Relaxed structures: La2NiSb

A uniaxial stress strained La2NiSb along [001]. Positive strain is tensile. The atoms and the rest of the lattice relaxed, so that the only stress is the imposed one.

La2NiSb (Pnma), relaxed in PBEsol:
{"group": "Pnma", "cell": {"a": 8.175, "b": 4.487, "c": 11.571}, "sites": [["La", "4c", 0.0409, 0.25, 0.7994], ["La", "4c", 0.2152, 0.75, 0.5493], ["Ni", "4c", 0.0676, 0.75, 0.9788], ["Sb", "4c", 0.1706, 0.25, 0.3406]]}

La2NiSb (Pnma), relaxed in HSE06:
{"group": "Pnma", "cell": {"a": 8.222, "b": 4.578, "c": 11.759}, "sites": [["La", "4c", 0.0381, 0.25, 0.8008], ["La", "4c", 0.2184, 0.75, 0.5472], ["Ni", "4c", 0.0689, 0.75, 0.9778], ["Sb", "4c", 0.171, 0.25, 0.3404]]}

La2NiSb (Pnma), relaxed in HSEsol:
{"group": "Pnma", "cell": {"a": 8.144, "b": 4.539, "c": 11.584}, "sites": [["La", "4c", 0.0397, 0.25, 0.801], ["La", "4c", 0.2186, 0.75, 0.5476], ["Ni", "4c", 0.0689, 0.75, 0.9779], ["Sb", "4c", 0.1705, 0.25, 0.3404]]}

La2NiSb (Pnma), -2% uniaxial strain along [001], relaxed in r2SCAN:
{"group": "Pnma", "cell": {"a": 8.32, "b": 4.619, "c": 11.507}, "sites": [["La", "4c", 0.0412, 0.25, 0.7991], ["La", "4c", 0.2209, 0.75, 0.5508], ["Ni", "4c", 0.0666, 0.75, 0.9841], ["Sb", "4c", 0.1704, 0.25, 0.3431]]}

La2NiSb (Pnma), -2% uniaxial strain along [001], relaxed in PBEsol:
{"group": "Pnma", "cell": {"a": 8.21, "b": 4.521, "c": 11.34}, "sites": [["La", "4c", 0.0439, 0.25, 0.7981], ["La", "4c", 0.2166, 0.75, 0.5503], ["Ni", "4c", 0.0672, 0.75, 0.9796], ["Sb", "4c", 0.1691, 0.25, 0.3414]]}

La2NiSb (Pnma), -2% uniaxial strain along [001], relaxed in HSE06:
{"group": "Pnma", "cell": {"a": 8.257, "b": 4.611, "c": 11.527}, "sites": [["La", "4c", 0.0403, 0.25, 0.7999], ["La", "4c", 0.2195, 0.75, 0.5483], ["Ni", "4c", 0.0683, 0.75, 0.9788], ["Sb", "4c", 0.1701, 0.25, 0.3408]]}

La2NiSb (Pnma), -2% uniaxial strain along [001], relaxed in HSEsol:
{"group": "Pnma", "cell": {"a": 8.184, "b": 4.568, "c": 11.352}, "sites": [["La", "4c", 0.0423, 0.25, 0.8], ["La", "4c", 0.2194, 0.75, 0.5487], ["Ni", "4c", 0.0686, 0.75, 0.9789], ["Sb", "4c", 0.1692, 0.25, 0.3409]]}

La2NiSb (Pnma), -1% uniaxial strain along [001], relaxed in r2SCAN:
{"group": "Pnma", "cell": {"a": 8.297, "b": 4.604, "c": 11.625}, "sites": [["La", "4c", 0.0401, 0.25, 0.7997], ["La", "4c", 0.2204, 0.75, 0.5501], ["Ni", "4c", 0.0667, 0.75, 0.9836], ["Sb", "4c", 0.1709, 0.25, 0.3426]]}

La2NiSb (Pnma), -1% uniaxial strain along [001], relaxed in PBEsol:
{"group": "Pnma", "cell": {"a": 8.193, "b": 4.504, "c": 11.456}, "sites": [["La", "4c", 0.0423, 0.25, 0.7987], ["La", "4c", 0.2159, 0.75, 0.5498], ["Ni", "4c", 0.0674, 0.75, 0.9792], ["Sb", "4c", 0.1699, 0.25, 0.3409]]}

La2NiSb (Pnma), -1% uniaxial strain along [001], relaxed in HSE06:
{"group": "Pnma", "cell": {"a": 8.239, "b": 4.594, "c": 11.645}, "sites": [["La", "4c", 0.0392, 0.25, 0.8005], ["La", "4c", 0.219, 0.75, 0.5477], ["Ni", "4c", 0.0686, 0.75, 0.9783], ["Sb", "4c", 0.1706, 0.25, 0.3405]]}

La2NiSb (Pnma), -1% uniaxial strain along [001], relaxed in HSEsol:
{"group": "Pnma", "cell": {"a": 8.165, "b": 4.553, "c": 11.468}, "sites": [["La", "4c", 0.0412, 0.25, 0.8006], ["La", "4c", 0.219, 0.75, 0.5482], ["Ni", "4c", 0.0688, 0.75, 0.9784], ["Sb", "4c", 0.1697, 0.25, 0.3406]]}

La2NiSb (Pnma), +1% uniaxial strain along [001], relaxed in r2SCAN:
{"group": "Pnma", "cell": {"a": 8.252, "b": 4.577, "c": 11.859}, "sites": [["La", "4c", 0.0378, 0.25, 0.8007], ["La", "4c", 0.2193, 0.75, 0.5486], ["Ni", "4c", 0.0668, 0.75, 0.9825], ["Sb", "4c", 0.1719, 0.25, 0.3419]]}

La2NiSb (Pnma), +1% uniaxial strain along [001], relaxed in PBEsol:
{"group": "Pnma", "cell": {"a": 8.156, "b": 4.471, "c": 11.687}, "sites": [["La", "4c", 0.0394, 0.25, 0.7999], ["La", "4c", 0.2146, 0.75, 0.5487], ["Ni", "4c", 0.0678, 0.75, 0.9785], ["Sb", "4c", 0.1713, 0.25, 0.3403]]}

La2NiSb (Pnma), +1% uniaxial strain along [001], relaxed in HSE06:
{"group": "Pnma", "cell": {"a": 8.207, "b": 4.558, "c": 11.88}, "sites": [["La", "4c", 0.0368, 0.25, 0.8011], ["La", "4c", 0.2177, 0.75, 0.5466], ["Ni", "4c", 0.0692, 0.75, 0.9773], ["Sb", "4c", 0.1714, 0.25, 0.3403]]}

La2NiSb (Pnma), +1% uniaxial strain along [001], relaxed in HSEsol:
{"group": "Pnma", "cell": {"a": 8.129, "b": 4.521, "c": 11.699}, "sites": [["La", "4c", 0.0384, 0.25, 0.8014], ["La", "4c", 0.218, 0.75, 0.5471], ["Ni", "4c", 0.0692, 0.75, 0.9774], ["Sb", "4c", 0.1709, 0.25, 0.3403]]}

La2NiSb (Pnma), +2% uniaxial strain along [001], relaxed in r2SCAN:
{"group": "Pnma", "cell": {"a": 8.228, "b": 4.564, "c": 11.977}, "sites": [["La", "4c", 0.0366, 0.25, 0.8012], ["La", "4c", 0.2187, 0.75, 0.5478], ["Ni", "4c", 0.0669, 0.75, 0.982], ["Sb", "4c", 0.1724, 0.25, 0.3416]]}

La2NiSb (Pnma), +2% uniaxial strain along [001], relaxed in PBEsol:
{"group": "Pnma", "cell": {"a": 8.137, "b": 4.456, "c": 11.803}, "sites": [["La", "4c", 0.038, 0.25, 0.8004], ["La", "4c", 0.214, 0.75, 0.5481], ["Ni", "4c", 0.0679, 0.75, 0.9781], ["Sb", "4c", 0.1719, 0.25, 0.3401]]}

La2NiSb (Pnma), +2% uniaxial strain along [001], relaxed in HSE06:
{"group": "Pnma", "cell": {"a": 8.19, "b": 4.541, "c": 11.998}, "sites": [["La", "4c", 0.0358, 0.25, 0.8015], ["La", "4c", 0.2171, 0.75, 0.5459], ["Ni", "4c", 0.0694, 0.75, 0.9768], ["Sb", "4c", 0.1716, 0.25, 0.3402]]}

La2NiSb (Pnma), +2% uniaxial strain along [001], relaxed in HSEsol:
{"group": "Pnma", "cell": {"a": 8.114, "b": 4.503, "c": 11.815}, "sites": [["La", "4c", 0.0371, 0.25, 0.8017], ["La", "4c", 0.2174, 0.75, 0.5466], ["Ni", "4c", 0.0695, 0.75, 0.9769], ["Sb", "4c", 0.1713, 0.25, 0.3403]]}

La2NiSb (Pnma), +2% uniaxial strain along [001], other dimensions held, relaxed in r2SCAN:
{"group": "Pnma", "cell": {"a": 8.272, "b": 4.591, "c": 11.977}, "sites": [["La", "4c", 0.0363, 0.25, 0.8012], ["La", "4c", 0.2198, 0.75, 0.5476], ["Ni", "4c", 0.0661, 0.75, 0.9825], ["Sb", "4c", 0.1729, 0.25, 0.3417]]}

La2NiSb (Pnma), +2% uniaxial strain along [001], other dimensions held, relaxed in PBEsol:
{"group": "Pnma", "cell": {"a": 8.175, "b": 4.487, "c": 11.803}, "sites": [["La", "4c", 0.0377, 0.25, 0.8005], ["La", "4c", 0.215, 0.75, 0.5477], ["Ni", "4c", 0.0671, 0.75, 0.9784], ["Sb", "4c", 0.1724, 0.25, 0.3402]]}

La2NiSb (Pnma), +2% uniaxial strain along [001], other dimensions held, relaxed in HSE06:
{"group": "Pnma", "cell": {"a": 8.221, "b": 4.577, "c": 11.998}, "sites": [["La", "4c", 0.0354, 0.25, 0.8015], ["La", "4c", 0.2182, 0.75, 0.5456], ["Ni", "4c", 0.0685, 0.75, 0.9771], ["Sb", "4c", 0.1723, 0.25, 0.3403]]}

La2NiSb (Pnma), +2% uniaxial strain along [001], other dimensions held, relaxed in HSEsol:
{"group": "Pnma", "cell": {"a": 8.145, "b": 4.538, "c": 11.815}, "sites": [["La", "4c", 0.0369, 0.25, 0.8018], ["La", "4c", 0.2184, 0.75, 0.5462], ["Ni", "4c", 0.0685, 0.75, 0.9773], ["Sb", "4c", 0.172, 0.25, 0.3403]]}
